Relaxed structures: BaMgS2O8

Biaxial strain was applied to BaMgS2O8 in the (10-10) plane. Positive strain is tensile. Indices refer to the conventional cell of the ordered crystal (R-3). The atoms and the rest of the lattice relaxed, so that the only stress is the imposed one.

BaMgS2O8 (R-3), -1.2% biaxial strain in the (10-10) plane, relaxed in r2SCAN:
{"group": "P-1", "cell": {"a": 4.844, "b": 4.917, "c": 7.759, "alpha": 108.37, "beta": 90.0, "gamma": 119.51}, "sites": [["Ba", "1a", 0, 0, 0], ["Mg", "1f", 0.5, 0, 0.5], ["O", "2i", 0.0745, 0.8263, 0.3306], ["O", "2i", 0.2449, 0.7426, 0.6687], ["O", "2i", 0.3118, 0.6237, 0.9364], ["O", "2i", 0.4993, 0.5776, 0.3313], ["S", "2i", 0.2439, 0.4876, 0.7309]]}

BaMgS2O8 (R-3), -1.2% biaxial strain in the (10-10) plane, relaxed in PBEsol:
{"group": "P-1", "cell": {"a": 4.828, "b": 4.901, "c": 7.742, "alpha": 108.35, "beta": 90.0, "gamma": 119.5}, "sites": [["Ba", "1a", 0, 0, 0], ["Mg", "1f", 0.5, 0, 0.5], ["O", "2i", 0.0747, 0.8296, 0.329], ["O", "2i", 0.2419, 0.7446, 0.6702], ["O", "2i", 0.3131, 0.6263, 0.9398], ["O", "2i", 0.4941, 0.5729, 0.3297], ["S", "2i", 0.2447, 0.489, 0.7328]]}

BaMgS2O8 (R-3), +1.2% biaxial strain in the (10-10) plane, relaxed in r2SCAN:
{"group": "P-1", "cell": {"a": 4.892, "b": 4.892, "c": 7.931, "alpha": 90.6, "beta": 107.87, "gamma": 119.05}, "sites": [["Ba", "1a", 0, 0, 0], ["Mg", "1g", 0, 0.5, 0.5], ["O", "2i", 0.1754, 0.9261, 0.6677], ["O", "2i", 0.2559, 0.753, 0.333], ["O", "2i", 0.381, 0.6902, 0.071], ["O", "2i", 0.4169, 0.4948, 0.6676], ["S", "2i", 0.4854, 0.2424, 0.7278]]}

BaMgS2O8 (R-3), +1.2% biaxial strain in the (10-10) plane, relaxed in PBEsol:
{"group": "P-1", "cell": {"a": 4.874, "b": 4.875, "c": 7.913, "alpha": 90.6, "beta": 107.85, "gamma": 119.04}, "sites": [["Ba", "1a", 0, 0, 0], ["Mg", "1g", 0, 0.5, 0.5], ["O", "2i", 0.1721, 0.9257, 0.6694], ["O", "2i", 0.2536, 0.7559, 0.3314], ["O", "2i", 0.3785, 0.6892, 0.0675], ["O", "2i", 0.4215, 0.4998, 0.6693], ["S", "2i", 0.4868, 0.243, 0.7299]]}

BaMgS2O8 (R-3), +2.4% biaxial strain in the (10-10) plane, relaxed in r2SCAN:
{"group": "P-1", "cell": {"a": 4.882, "b": 4.884, "c": 8.014, "alpha": 91.16, "beta": 107.56, "gamma": 118.12}, "sites": [["Ba", "1a", 0, 0, 0], ["Mg", "1g", 0, 0.5, 0.5], ["O", "2i", 0.1789, 0.9278, 0.6672], ["O", "2i", 0.2562, 0.7539, 0.3342], ["O", "2i", 0.3837, 0.6914, 0.0747], ["O", "2i", 0.413, 0.4927, 0.6669], ["S", "2i", 0.4844, 0.2413, 0.7262]]}

BaMgS2O8 (R-3), +2.4% biaxial strain in the (10-10) plane, relaxed in PBEsol:
{"group": "P-1", "cell": {"a": 4.864, "b": 4.867, "c": 7.996, "alpha": 91.16, "beta": 107.55, "gamma": 118.11}, "sites": [["Ba", "1a", 0, 0, 0], ["Mg", "1g", 0, 0.5, 0.5], ["O", "2i", 0.1757, 0.9273, 0.669], ["O", "2i", 0.2537, 0.7568, 0.3326], ["O", "2i", 0.381, 0.6905, 0.0712], ["O", "2i", 0.4176, 0.4976, 0.6687], ["S", "2i", 0.486, 0.2419, 0.7283]]}

BaMgS2O8 (R-3), +2.4% biaxial strain in the (10-10) plane, other dimensions held, relaxed in r2SCAN:
{"group": "P-1", "cell": {"a": 4.933, "b": 4.933, "c": 8.013, "alpha": 72.3, "beta": 72.3, "gamma": 61.18}, "sites": [["Ba", "1a", 0, 0, 0], ["Mg", "1h", 0.5, 0.5, 0.5], ["O", "2i", 0.0735, 0.5146, 0.6665], ["O", "2i", 0.2507, 0.9227, 0.3331], ["O", "2i", 0.3079, 0.3085, 0.0748], ["O", "2i", 0.489, 0.2542, 0.3343], ["S", "2i", 0.2413, 0.2413, 0.274]]}

BaMgS2O8 (R-3), +2.4% biaxial strain in the (10-10) plane, other dimensions held, relaxed in PBEsol:
{"group": "P-1", "cell": {"a": 4.916, "b": 4.916, "c": 7.995, "alpha": 72.32, "beta": 72.32, "gamma": 61.18}, "sites": [["Ba", "1a", 0, 0, 0], ["Mg", "1h", 0.5, 0.5, 0.5], ["O", "2i", 0.078, 0.7521, 0.6686], ["O", "2i", 0.2513, 0.494, 0.3325], ["O", "2i", 0.3095, 0.3088, 0.0713], ["O", "2i", 0.4902, 0.926, 0.3319], ["S", "2i", 0.2418, 0.2419, 0.2719]]}
